Relaxed structures from a DFT study of interstitial Cr in Ta3N5 (Cmcm)

They can include metastable forms and reference structures, such as a clean host or a free molecule. Learned potentials proposed many of the starting structures, and made any amorphous part.

A periodic cell (CrN50Ta30, charge +4, atomic moments summing to 1.8 μB), relaxed in r2SCAN:
81
Lattice="0 -10.2616 0 0 0 10.2984 -9.6807 -5.1308 0" pbc="T T T"
Ta -7.75 -11.637 0.601
Ta -3.868 -11.632 0.6
Ta -5.776 -6.516 0.61
Ta -1.951 -6.501 0.608
Ta -0.039 -1.385 0.617
N -5.821 -12.253 0.731
N -0.005 -7.129 0.734
N -3.869 -7.086 0.766
N -1.955 -1.948 0.767
N -7.747 -9.744 1.134
N -7.75 -6.827 1.072
N -3.865 -9.783 1.2
N -1.962 -4.65 1.199
N -9.395 -14.915 1.3
N -6.087 -4.65 1.29
Ta -5.82 -13.289 2.545
Ta -0.015 -8.155 2.547
N -7.756 -12.533 2.558
Ta -7.768 -8.355 2.555
Ta -3.887 -8.28 2.56
N -5.789 -7.649 2.574
N -1.931 -7.554 2.564
Ta -1.959 -3.15 2.559
N -0.036 -2.537 2.57
N -3.9 -2.45 2.563
Cr -7.752 -5.311 2.694
N -9.283 -14.929 3.838
N -6.237 -4.669 3.832
N -3.869 -9.783 3.932
N -1.943 -4.651 3.934
N -7.732 -9.752 3.993
N -7.756 -6.849 4.098
N -5.826 -12.293 4.397
N -0.002 -7.161 4.39
N -3.863 -7.075 4.359
N -1.965 -1.943 4.359
Ta -7.752 -11.656 4.524
Ta -3.882 -11.637 4.523
Ta -5.768 -6.549 4.547
Ta -1.943 -6.508 4.518
Ta -0.059 -1.414 4.547
Ta -7.756 -8.958 5.834
Ta -3.887 -8.909 5.759
Ta -0.002 -8.866 5.803
N -9.645 -8.224 5.837
N -5.857 -8.222 5.84
Ta -1.938 -3.782 5.763
Ta -5.822 -3.729 5.809
N -7.752 -13.377 5.91
N -1.951 -8.303 5.888
N -3.868 -3.176 5.891
N -5.7 -5.592 6.334
N -0.116 -0.464 6.336
N -7.775 -10.75 6.41
N -3.939 -10.749 6.37
N -1.896 -5.62 6.375
N -5.808 -13.031 7.704
Ta -7.746 -12.313 7.714
Ta -3.839 -12.28 7.718
N -0.01 -7.907 7.71
N -7.75 -7.787 7.712
N -3.906 -7.828 7.713
Ta -5.802 -7.089 7.722
Ta -1.971 -7.149 7.716
N -1.909 -2.694 7.714
Ta -0.004 -1.957 7.728
N -7.756 -10.75 9.016
N -3.92 -10.745 9.053
N -5.75 -5.593 9.095
N -1.898 -5.616 9.054
N -0.073 -0.463 9.1
N -7.75 -13.379 9.524
N -1.95 -8.303 9.539
N -3.871 -3.172 9.535
Ta -7.753 -8.953 9.573
N -9.643 -8.229 9.588
N -5.859 -8.229 9.581
Ta -3.894 -8.898 9.671
Ta -0.009 -8.864 9.652
Ta -1.932 -3.77 9.666
Ta -5.821 -3.735 9.654

A periodic cell (CrN50Ta30, charge +2, atomic moments summing to 3.4 μB), relaxed in r2SCAN:
81
Lattice="0 -10.2616 0 0 0 10.2984 -9.6807 -5.1308 0" pbc="T T T"
Ta -7.742 -11.624 0.594
Ta -3.856 -11.625 0.605
Ta -9.677 -6.525 0.589
Ta -5.806 -6.523 0.584
Ta -1.95 -6.493 0.61
N -5.806 -12.238 0.75
N -7.744 -7.101 0.761
N -3.879 -7.087 0.759
N -0.006 -7.107 0.756
N -1.932 -1.951 0.761
N -7.745 -9.778 1.2
N -3.869 -9.775 1.213
N -1.947 -4.642 1.212
N -9.405 -14.916 1.26
N -6.079 -4.654 1.259
Ta -5.806 -13.281 2.567
N -7.747 -12.598 2.568
Ta -7.753 -8.299 2.566
Ta -3.896 -8.248 2.565
Ta -0.02 -8.145 2.566
N -9.673 -7.576 2.567
N -5.821 -7.574 2.567
N -1.954 -7.561 2.566
Cr -7.756 -5.075 2.565
Ta -1.935 -3.115 2.566
N -3.864 -2.444 2.567
N -9.395 -14.916 3.877
N -7.738 -9.778 3.937
N -3.863 -9.775 3.923
N -6.085 -4.654 3.878
N -1.939 -4.642 3.924
N -5.807 -12.238 4.383
N -7.746 -7.104 4.373
N -3.879 -7.087 4.372
N -0.007 -7.109 4.376
N -1.934 -1.953 4.372
Ta -7.745 -11.623 4.544
Ta -3.858 -11.624 4.53
Ta -5.808 -6.523 4.549
Ta -1.952 -6.493 4.528
Ta 0 -1.394 4.546
Ta -9.67 -14.01 5.775
Ta -7.745 -8.887 5.78
Ta -3.866 -8.896 5.763
Ta -1.942 -3.765 5.763
Ta -5.822 -3.745 5.772
N -7.743 -13.392 5.916
N -9.679 -8.268 5.901
N -5.805 -8.27 5.903
N -1.927 -8.292 5.888
N -3.878 -3.166 5.892
N -7.753 -10.73 6.382
N -3.886 -10.746 6.37
N -5.743 -5.598 6.355
N -1.925 -5.614 6.37
N -0.075 -0.468 6.353
N -9.674 -13.002 7.718
N -5.81 -12.993 7.718
Ta -7.734 -12.272 7.719
Ta -3.855 -12.279 7.717
N -7.741 -7.79 7.717
N -3.861 -7.83 7.717
Ta -5.783 -7.129 7.716
Ta -1.934 -7.146 7.717
N -1.939 -2.7 7.717
Ta -0.006 -1.998 7.718
N -7.745 -10.729 9.053
N -3.88 -10.745 9.062
N -5.743 -5.598 9.076
N -1.92 -5.615 9.062
N -0.066 -0.468 9.077
N -7.744 -13.394 9.523
N -5.807 -8.27 9.532
N -1.928 -8.294 9.548
N -3.878 -3.165 9.544
N 0 -3.137 9.533
Ta -9.673 -14.008 9.654
Ta -7.747 -8.885 9.652
Ta -3.869 -8.894 9.669
Ta -1.945 -3.765 9.668
Ta -5.823 -3.745 9.658

A periodic cell (CrN50Ta30), relaxed in r2SCAN:
81
Lattice="0 -10.2616 0 0 0 10.2984 -9.6807 -5.1308 0" pbc="T T T"
Ta -7.771 -11.611 0.618
Ta -3.839 -11.622 0.604
Ta -5.808 -6.525 0.614
Ta -1.924 -6.48 0.618
Ta -0.009 -1.343 0.606
N -3.861 -7.061 0.742
N -7.763 -7.068 0.751
N -0.017 -7.113 0.761
N -1.914 -1.975 0.773
N -5.807 -11.729 0.868
Cr -5.808 -9.585 1.083
N -7.913 -9.758 1.234
N -3.712 -9.764 1.225
N -0.012 -9.762 1.228
N -5.807 -4.588 1.212
N -1.935 -4.633 1.229
N -5.812 -7.927 2.409
Ta -3.835 -8.235 2.548
N -7.737 -12.699 2.557
Ta -7.795 -8.229 2.561
Ta -0.008 -8.233 2.567
N -1.903 -7.499 2.583
Ta -5.818 -3.144 2.61
Ta -1.942 -3.099 2.572
N -3.889 -2.431 2.56
N -0.04 -2.376 2.596
N -7.748 -9.782 3.926
N -3.854 -9.783 3.922
N -0.002 -9.768 3.926
N -5.815 -4.664 3.926
N -1.927 -4.639 3.925
N -5.814 -12.257 4.42
N -9.677 -12.222 4.395
N -7.722 -7.083 4.359
N -3.895 -7.085 4.352
N -1.947 -1.963 4.399
Ta -7.751 -11.634 4.536
Ta -3.869 -11.637 4.527
Ta -1.935 -6.487 4.523
Ta -0.003 -1.359 4.518
Ta -5.805 -6.488 4.633
Ta -7.742 -8.901 5.745
Ta -3.874 -8.903 5.737
Ta -0.01 -8.891 5.767
Ta -1.929 -3.757 5.768
Ta -5.812 -3.729 5.789
N -7.748 -13.424 5.915
N -9.669 -8.279 5.904
N -5.804 -8.31 5.932
N -1.944 -8.282 5.913
N -3.869 -3.162 5.907
N -7.729 -10.742 6.371
N -3.893 -10.742 6.366
N -5.801 -5.637 6.393
N -1.931 -5.605 6.374
N -0.021 -0.474 6.374
N -9.663 -12.961 7.724
N -5.805 -12.965 7.709
Ta -7.738 -12.264 7.729
Ta -3.854 -12.266 7.718
N -7.753 -7.824 7.741
N -3.858 -7.819 7.749
Ta -1.913 -7.134 7.729
N -1.946 -2.702 7.717
Ta -0.004 -2.004 7.723
Ta -5.8 -7.196 7.782
N -7.848 -10.736 9.046
N -3.767 -10.738 9.034
N -5.817 -5.639 9.035
N -9.662 -5.592 9.067
N -1.936 -5.594 9.067
N -1.891 -8.264 9.537
N -0.047 -3.125 9.532
N -7.701 -13.39 9.579
Ta -7.807 -8.888 9.636
Ta -3.821 -8.893 9.626
Ta -5.813 -3.836 9.621
N -3.909 -3.13 9.574
Ta -9.67 -14.001 9.685
N -5.809 -8.463 9.666
Ta -1.953 -3.748 9.693

A periodic cell (CrN50Ta30, atomic moments summing to 1.7 μB), relaxed in r2SCAN:
81
Lattice="0 -10.2616 0 0 0 10.2984 -9.6807 -5.1308 0" pbc="T T T"
Ta -7.771 -11.63 0.603
Ta -3.836 -11.643 0.587
Ta -1.929 -6.482 0.623
Ta -0.005 -1.348 0.608
Ta -5.809 -6.482 0.658
N -5.805 -11.893 0.845
N -7.753 -7.063 0.773
N -3.869 -7.058 0.762
N -0.02 -7.115 0.76
N -1.911 -1.979 0.772
N -7.911 -9.768 1.229
N -3.717 -9.776 1.219
N -0.02 -9.763 1.226
Cr -5.811 -9.699 1.162
N -5.807 -4.58 1.186
N -1.937 -4.633 1.23
N -5.812 -7.893 2.409
N -7.742 -12.694 2.567
Ta -7.795 -8.24 2.571
Ta -3.833 -8.246 2.558
Ta -0.014 -8.231 2.561
N -1.904 -7.501 2.584
Ta -5.82 -3.103 2.62
Ta -1.937 -3.099 2.571
N -3.881 -2.424 2.574
N -0.04 -2.376 2.598
N -9.673 -14.897 3.926
N -7.755 -9.784 3.932
N -3.839 -9.783 3.927
N -5.813 -4.663 3.922
N -1.932 -4.636 3.927
N -5.814 -12.255 4.411
N -7.718 -7.083 4.366
N -3.898 -7.083 4.358
N -0.003 -7.089 4.395
N -1.939 -1.958 4.402
Ta -7.764 -11.634 4.535
Ta -3.856 -11.636 4.522
Ta -9.676 -6.488 4.514
Ta -1.94 -6.486 4.522
Ta -5.804 -6.484 4.639
Ta -7.749 -8.896 5.749
Ta -3.865 -8.899 5.745
Ta -0.012 -8.891 5.766
Ta -1.929 -3.756 5.768
Ta -5.812 -3.725 5.775
N -7.747 -13.419 5.91
N -9.671 -8.282 5.901
N -5.804 -8.295 5.931
N -1.942 -8.28 5.908
N -3.871 -3.159 5.902
N -7.738 -10.74 6.371
N -3.892 -10.741 6.365
N -5.803 -5.623 6.404
N -1.938 -5.602 6.374
N -0.017 -0.473 6.373
N -9.668 -12.952 7.719
N -5.807 -12.979 7.706
Ta -7.746 -12.265 7.725
Ta -3.85 -12.269 7.712
N -7.748 -7.82 7.723
N -3.861 -7.822 7.729
Ta -9.679 -7.134 7.724
Ta -1.919 -7.129 7.732
N -1.942 -2.686 7.712
Ta -5.8 -7.191 7.76
N -7.791 -10.731 9.044
N -3.822 -10.734 9.035
N -9.662 -5.595 9.067
N -5.815 -5.642 9.079
N -1.927 -5.594 9.07
N -1.9 -8.26 9.539
N -0.039 -3.123 9.535
N -7.716 -13.397 9.56
Ta -7.791 -8.874 9.617
Ta -3.84 -8.881 9.611
Ta -5.812 -3.799 9.611
N -3.896 -3.139 9.551
Ta -0.005 -8.872 9.684
N -5.808 -8.388 9.657
Ta -1.939 -3.744 9.694

A periodic cell (CrN50Ta30, charge -2), relaxed in r2SCAN:
81
Lattice="0 -10.2616 0 0 0 10.2984 -9.6807 -5.1308 0" pbc="T T T"
Ta -7.783 -11.639 0.629
Ta -3.826 -11.645 0.626
Ta -5.809 -6.58 0.617
Ta -9.663 -6.531 0.62
Ta -1.947 -6.533 0.627
N -7.753 -7.113 0.679
N -3.866 -7.11 0.676
N -5.806 -11.782 0.808
N -0.036 -7.142 0.773
N -1.893 -2.014 0.775
Cr -5.815 -9.725 0.917
N -7.866 -9.766 1.207
N -3.767 -9.77 1.205
N -0.005 -9.804 1.222
N -1.948 -4.676 1.226
N -5.805 -4.56 1.203
N -7.744 -12.723 2.541
Ta -7.571 -8.217 2.521
Ta -4.047 -8.211 2.512
N -3.873 -2.447 2.542
Ta -0.051 -8.261 2.562
N -9.642 -7.58 2.581
N -1.979 -7.594 2.573
N -5.809 -7.047 2.639
Ta -5.818 -3.162 2.609
Ta -1.901 -3.128 2.561
N -9.679 -14.938 3.913
N -7.669 -9.777 3.905
N -3.93 -9.778 3.904
N -1.926 -4.677 3.911
N -5.805 -4.593 3.977
N -5.809 -12.184 4.392
N -7.732 -7.122 4.411
N -3.879 -7.124 4.403
N -0.001 -7.114 4.358
N -1.938 -1.991 4.364
Ta -7.729 -11.631 4.512
Ta -3.884 -11.632 4.507
Ta -9.673 -6.543 4.486
Ta -1.939 -6.536 4.503
Ta -5.804 -6.526 4.588
Ta -7.745 -8.899 5.728
Ta -3.87 -8.903 5.72
Ta -1.944 -3.793 5.75
Ta -9.676 -14.061 5.754
Ta -5.81 -3.802 5.806
N -7.743 -13.437 5.897
N -5.802 -8.291 5.938
N -1.926 -8.319 5.896
N -3.871 -3.175 5.894
N -0.004 -3.185 5.891
N -7.767 -10.754 6.351
N -3.855 -10.754 6.35
N -1.937 -5.638 6.361
N -0.017 -0.508 6.362
N -5.811 -5.605 6.461
N -9.664 -13.009 7.706
N -5.804 -12.911 7.729
Ta -7.74 -12.285 7.709
Ta -3.853 -12.285 7.705
N -7.765 -7.833 7.718
N -3.845 -7.826 7.728
Ta -1.903 -7.163 7.722
N -1.945 -2.75 7.705
Ta -0.012 -2.033 7.713
Ta -5.799 -7.193 7.795
N -7.888 -10.773 9.025
N -3.725 -10.772 9.021
N -5.809 -5.629 9.029
N -9.665 -5.63 9.063
N -1.929 -5.633 9.065
N -1.881 -8.302 9.525
N -0.057 -3.163 9.524
N -7.716 -13.418 9.566
Ta -7.814 -8.927 9.593
Ta -3.816 -8.928 9.588
N -5.809 -8.501 9.629
Ta -5.812 -3.843 9.636
N -3.896 -3.154 9.567
Ta -9.666 -14.047 9.685
Ta -1.957 -3.786 9.686

A periodic cell (CrN50Ta30, charge +6), relaxed in r2SCAN:
81
Lattice="0 -10.2616 0 0 0 10.2984 -9.6807 -5.1308 0" pbc="T T T"
Ta -3.832 -11.81 0.54
Ta -7.771 -11.805 0.558
Ta -9.668 -6.484 0.62
Ta -1.944 -6.49 0.627
Ta -5.807 -6.404 0.614
N -5.805 -12.364 0.717
N -9.678 -12.235 0.758
N -7.767 -7.162 0.792
N -3.854 -7.161 0.782
N -1.935 -1.974 0.776
Cr -5.806 -9.169 1.113
N -9.646 -14.903 1.22
N -7.365 -9.858 1.235
N -4.256 -9.866 1.233
N -1.983 -4.645 1.219
N -5.809 -4.652 1.274
N -5.81 -7.934 2.359
Ta -9.638 -13.391 2.587
N -7.733 -12.64 2.571
N -1.856 -7.565 2.583
Ta -5.813 -3.097 2.591
Ta -1.99 -3.132 2.592
N -3.891 -2.388 2.579
N -0.086 -2.433 2.596
Ta -7.949 -8.202 2.693
Ta -3.674 -8.21 2.691
N -7.878 -9.769 3.912
N -3.717 -9.771 3.913
N -0.006 -9.758 3.94
N -5.81 -4.625 3.947
N -1.917 -4.632 3.942
N -7.707 -7.044 4.283
N -3.913 -7.049 4.28
N -5.815 -12.233 4.408
N -0.005 -7.09 4.403
N -1.938 -1.961 4.404
Ta -7.764 -11.638 4.525
Ta -3.859 -11.644 4.519
Ta -1.901 -6.456 4.561
Ta -5.81 -6.415 4.631
Ta -0.042 -1.325 4.554
Ta -7.733 -8.899 5.749
Ta -3.881 -8.9 5.748
Ta -0.02 -8.859 5.773
Ta -5.812 -3.658 5.768
Ta -1.914 -3.728 5.777
N -7.759 -13.381 5.915
N -9.641 -8.251 5.92
N -1.973 -8.257 5.928
N -5.807 -8.249 5.897
N -3.857 -3.116 5.907
N -7.682 -10.714 6.37
N -3.957 -10.715 6.368
N -5.805 -5.583 6.399
N -1.934 -5.586 6.381
N -0.019 -0.455 6.382
N -5.806 -12.959 7.734
Ta -7.752 -12.229 7.691
Ta -3.852 -12.231 7.68
N 0.001 -7.791 7.724
Ta -5.806 -7.085 7.679
Ta -1.881 -7.105 7.702
N -1.931 -2.662 7.719
Ta -0.045 -1.971 7.698
N -7.701 -7.856 7.78
N -3.914 -7.854 7.779
N -7.895 -10.739 9.11
N -3.705 -10.743 9.108
N -5.817 -5.667 9.103
N -9.643 -5.623 9.082
N -1.957 -5.624 9.08
N -7.741 -13.397 9.526
Ta -7.891 -8.86 9.513
Ta -3.733 -8.86 9.505
N -1.89 -8.302 9.545
N -0.05 -3.168 9.544
N -3.875 -3.139 9.52
Ta -5.814 -3.725 9.641
Ta -9.67 -14.046 9.672
Ta -1.951 -3.792 9.673
N -5.808 -8.448 9.758

A periodic cell (CrN50Ta30, charge -1, atomic moments summing to 1 μB), relaxed in r2SCAN:
81
Lattice="0 -10.2616 0 0 0 10.2984 -9.6807 -5.1308 0" pbc="T T T"
Ta -7.771 -11.625 0.606
Ta -3.835 -11.635 0.588
Ta -5.809 -6.485 0.587
Ta -1.933 -6.483 0.622
Ta -0.002 -1.347 0.608
N -3.869 -7.064 0.743
N -5.804 -11.864 0.836
N -7.755 -7.072 0.754
N -0.02 -7.113 0.759
N -1.911 -1.978 0.772
N -7.912 -9.764 1.233
N -3.717 -9.768 1.222
N -0.016 -9.762 1.228
Cr -5.812 -9.672 1.152
N -1.934 -4.634 1.232
N -5.812 -4.604 1.258
N -5.813 -7.907 2.433
N -7.748 -12.688 2.562
Ta -7.784 -8.235 2.577
Ta -3.846 -8.239 2.563
Ta -0.013 -8.228 2.563
N -1.903 -7.495 2.583
Ta -5.82 -3.104 2.58
Ta -1.938 -3.096 2.572
N -3.875 -2.419 2.569
N -0.04 -2.367 2.595
N -7.771 -9.783 3.935
N -3.833 -9.781 3.93
N 0.001 -9.767 3.925
N -5.811 -4.652 3.917
N -1.929 -4.638 3.926
N -5.814 -12.241 4.42
N -7.726 -7.079 4.372
N -3.891 -7.079 4.365
N 0.001 -7.093 4.398
N -1.943 -1.963 4.403
Ta -7.751 -11.635 4.54
Ta -3.867 -11.637 4.526
Ta -1.935 -6.487 4.522
Ta 0 -1.357 4.515
Ta -5.805 -6.467 4.611
Ta -7.74 -8.889 5.749
Ta -3.877 -8.894 5.744
Ta -0.013 -8.889 5.769
Ta -1.929 -3.756 5.77
Ta -5.812 -3.743 5.779
N -7.747 -13.425 5.909
N -9.675 -8.28 5.901
N -5.805 -8.311 5.924
N -1.94 -8.279 5.908
N -3.872 -3.163 5.9
N -7.73 -10.739 6.371
N -3.892 -10.739 6.366
N -5.805 -5.636 6.388
N -1.925 -5.603 6.375
N -0.025 -0.473 6.375
N -9.664 -12.964 7.72
N -5.805 -12.945 7.697
Ta -7.729 -12.269 7.724
Ta -3.861 -12.271 7.711
N -7.757 -7.817 7.725
N -3.854 -7.815 7.733
Ta -1.914 -7.133 7.731
N -1.947 -2.702 7.712
Ta -0.002 -2.007 7.722
Ta -5.799 -7.182 7.797
N -7.821 -10.74 9.043
N -3.788 -10.74 9.033
N -5.807 -5.608 9.021
N -9.666 -5.595 9.066
N -1.928 -5.595 9.068
N -1.894 -8.259 9.54
N -0.046 -3.12 9.535
N -7.718 -13.4 9.567
Ta -7.795 -8.88 9.614
Ta -3.838 -8.885 9.609
N -3.896 -3.138 9.562
Ta 0 -8.874 9.682
N -5.809 -8.472 9.674
Ta -5.812 -3.801 9.678
Ta -1.943 -3.746 9.694

A periodic cell (CrN50Ta30, charge +1, atomic moments summing to 2.6 μB), relaxed in r2SCAN:
81
Lattice="0 -10.2616 0 0 0 10.2984 -9.6807 -5.1308 0" pbc="T T T"
Ta -3.832 -11.651 0.579
Ta -7.781 -11.646 0.585
Ta -5.808 -6.492 0.62
Ta -1.931 -6.479 0.625
Ta -0.005 -1.342 0.62
N -0.025 -7.115 0.747
N -1.909 -1.986 0.748
N -7.751 -7.075 0.773
N -3.874 -7.071 0.77
N -5.805 -11.907 0.873
N -7.85 -9.772 1.233
N -3.772 -9.776 1.229
N -0.012 -9.761 1.223
N -5.807 -4.583 1.162
N -1.93 -4.633 1.222
Cr -5.811 -9.876 1.497
N -5.812 -7.898 2.432
N -7.748 -12.699 2.568
Ta -7.802 -8.212 2.584
Ta -3.824 -8.219 2.575
Ta -0.008 -8.232 2.566
N -1.897 -7.491 2.583
Ta -5.816 -3.114 2.605
Ta -1.942 -3.106 2.568
N -3.874 -2.433 2.572
N -0.049 -2.369 2.589
N -7.753 -9.777 3.924
N -3.843 -9.779 3.922
N -0.005 -9.763 3.928
N -5.809 -4.661 3.91
N -1.923 -4.632 3.928
N -5.812 -12.252 4.394
N -7.727 -7.077 4.363
N -3.893 -7.079 4.36
N -0.002 -7.089 4.398
N -1.94 -1.961 4.403
Ta -7.764 -11.632 4.522
Ta -3.854 -11.635 4.518
Ta -1.932 -6.48 4.522
Ta -0.006 -1.351 4.518
Ta -5.806 -6.481 4.616
Ta -3.863 -8.897 5.745
Ta -7.754 -8.897 5.752
Ta -0.007 -8.883 5.763
Ta -1.93 -3.753 5.765
Ta -5.811 -3.723 5.758
N -7.745 -13.415 5.911
N -9.671 -8.276 5.906
N -5.806 -8.293 5.921
N -1.942 -8.275 5.911
N -3.87 -3.156 5.908
N -7.749 -10.737 6.366
N -3.882 -10.737 6.364
N -5.808 -5.614 6.378
N -1.94 -5.6 6.376
N -0.011 -0.467 6.373
N -5.806 -12.964 7.703
N -9.673 -12.942 7.728
Ta -7.739 -12.258 7.712
Ta -3.856 -12.26 7.705
N -7.744 -7.83 7.733
N -3.868 -7.831 7.736
Ta -5.799 -7.182 7.722
Ta -1.916 -7.124 7.717
N -1.937 -2.679 7.721
Ta -0.001 -1.993 7.714
N -3.846 -10.723 9.047
N -7.762 -10.721 9.051
N -9.659 -5.599 9.068
N -5.814 -5.631 9.055
N -1.944 -5.601 9.07
N -1.923 -8.283 9.532
N -3.895 -3.138 9.546
N -0.014 -3.148 9.526
N -7.719 -13.397 9.551
Ta -7.799 -8.868 9.634
Ta -3.828 -8.872 9.625
N -5.809 -8.295 9.581
Ta -5.813 -3.806 9.596
Ta -9.678 -14.01 9.673
Ta -1.947 -3.75 9.676

A periodic cell (CrN50Ta30, charge +1, atomic moments summing to 4.2 μB), relaxed in r2SCAN:
81
Lattice="0 -10.2616 0 0 0 10.2984 -9.6807 -5.1308 0" pbc="T T T"
Ta -7.741 -11.629 0.594
Ta -3.854 -11.622 0.6
Ta -5.805 -6.522 0.59
Ta -1.948 -6.492 0.612
Ta 0 -1.382 0.589
N -5.8 -12.224 0.76
N -7.748 -7.095 0.756
N -3.879 -7.087 0.761
N -0.004 -7.097 0.76
N -1.933 -1.953 0.757
N -7.746 -9.777 1.201
N -3.872 -9.773 1.215
N -1.938 -4.641 1.212
N -9.46 -14.915 1.257
N -6.037 -4.652 1.255
Ta -5.794 -13.285 2.566
N -7.745 -12.611 2.568
Ta -7.756 -8.298 2.564
Ta -3.897 -8.245 2.567
Ta -0.022 -8.153 2.566
N -9.673 -7.578 2.568
N -5.822 -7.574 2.565
N -1.953 -7.561 2.565
Cr -7.745 -5.125 2.578
Ta -1.929 -3.115 2.565
N -3.857 -2.441 2.568
N -9.448 -14.913 3.88
N -7.74 -9.777 3.937
N -3.87 -9.771 3.923
N -6.039 -4.652 3.881
N -1.938 -4.642 3.923
N -5.802 -12.226 4.374
N -7.747 -7.093 4.372
N -3.879 -7.084 4.371
N -0.007 -7.095 4.369
N -1.932 -1.952 4.375
Ta -7.743 -11.63 4.543
Ta -3.856 -11.62 4.528
Ta -9.678 -6.518 4.549
Ta -1.951 -6.492 4.531
Ta -5.804 -6.517 4.553
Ta -9.673 -14.009 5.769
Ta -7.745 -8.887 5.774
Ta -3.866 -8.892 5.769
Ta -1.948 -3.764 5.765
Ta -5.822 -3.747 5.774
N -7.743 -13.389 5.901
N -5.81 -8.269 5.9
N -1.932 -8.293 5.883
N -3.873 -3.16 5.886
N 0 -3.142 5.902
N -7.746 -10.729 6.383
N -3.885 -10.744 6.37
N -5.75 -5.598 6.362
N -1.927 -5.616 6.372
N -0.048 -0.468 6.359
N -9.672 -12.996 7.713
N -5.811 -12.986 7.717
Ta -7.734 -12.275 7.718
Ta -3.869 -12.278 7.719
N -7.744 -7.801 7.718
N -3.868 -7.836 7.716
Ta -1.923 -7.156 7.718
Ta -5.785 -7.137 7.723
N -1.939 -2.704 7.718
Ta -0.005 -2.006 7.715
N -7.745 -10.733 9.051
N -3.874 -10.743 9.061
N -5.76 -5.599 9.07
N -1.929 -5.617 9.061
N -0.049 -0.47 9.071
N -7.742 -13.391 9.536
N -5.811 -8.27 9.534
N -1.933 -8.29 9.548
N -3.877 -3.166 9.548
N 0.001 -3.148 9.532
Ta -9.675 -14.009 9.654
Ta -7.751 -8.888 9.653
Ta -3.867 -8.885 9.673
Ta -1.948 -3.765 9.661
Ta -5.827 -3.749 9.663

A periodic cell (CrN50Ta30, charge +3, atomic moments summing to 2.7 μB), relaxed in r2SCAN:
81
Lattice="0 -10.2616 0 0 0 10.2984 -9.6807 -5.1308 0" pbc="T T T"
Ta -7.749 -11.638 0.601
Ta -3.876 -11.634 0.607
Ta -5.781 -6.524 0.596
Ta -1.945 -6.505 0.615
Ta -0.038 -1.396 0.595
N -5.823 -12.255 0.736
N -0.002 -7.131 0.74
N -3.868 -7.086 0.768
N -1.957 -1.948 0.77
N -7.751 -6.911 0.974
N -7.749 -9.758 1.157
N -3.871 -9.782 1.206
N -1.956 -4.65 1.203
N -9.367 -14.92 1.278
N -6.133 -4.654 1.273
Ta -5.832 -13.298 2.567
N -7.756 -12.535 2.569
Ta -7.766 -8.341 2.563
Ta -3.887 -8.271 2.565
Ta -0.002 -8.164 2.567
N -5.793 -7.631 2.568
N -1.927 -7.56 2.567
Cr -7.765 -5.337 2.576
Ta -1.959 -3.142 2.566
N -3.902 -2.456 2.566
N -0.031 -2.52 2.568
N -9.36 -14.918 3.86
N -3.865 -9.781 3.93
N -6.134 -4.654 3.861
N -1.949 -4.649 3.933
N -7.736 -9.754 3.984
N -7.753 -6.906 4.158
N -5.824 -12.256 4.396
N -3.868 -7.085 4.363
N -0.004 -7.131 4.392
N -1.96 -1.95 4.363
Ta -7.752 -11.636 4.534
Ta -3.877 -11.631 4.527
Ta -5.782 -6.524 4.537
Ta -1.947 -6.504 4.522
Ta -0.042 -1.396 4.538
Ta -7.754 -8.934 5.822
Ta -3.886 -8.902 5.761
Ta -0.001 -8.868 5.782
Ta -1.94 -3.775 5.765
Ta -5.825 -3.736 5.778
N -7.75 -13.373 5.914
N -1.944 -8.3 5.89
N -9.659 -8.24 5.86
N -5.841 -8.239 5.866
N -3.877 -3.173 5.893
N -5.731 -5.593 6.344
N -0.097 -0.465 6.341
N -7.768 -10.732 6.41
N -3.922 -10.748 6.372
N -1.91 -5.618 6.375
N -5.812 -13.01 7.717
Ta -7.741 -12.298 7.717
Ta -3.852 -12.281 7.718
N -0.006 -7.892 7.718
N -7.75 -7.781 7.718
N -3.891 -7.832 7.717
Ta -1.957 -7.15 7.717
Ta -5.797 -7.103 7.715
N -1.924 -2.699 7.716
Ta -0.009 -1.973 7.718
N -7.754 -10.733 9.028
N -3.915 -10.748 9.059
N -5.73 -5.594 9.087
N -1.906 -5.618 9.058
N -0.089 -0.466 9.09
N -7.751 -13.378 9.52
N -1.945 -8.302 9.546
N -3.877 -3.172 9.543
Ta -7.754 -8.932 9.611
N -9.66 -8.242 9.571
N -5.843 -8.24 9.57
Ta -3.887 -8.901 9.671
Ta -0.004 -8.867 9.651
Ta -1.942 -3.775 9.666
Ta -5.827 -3.738 9.655
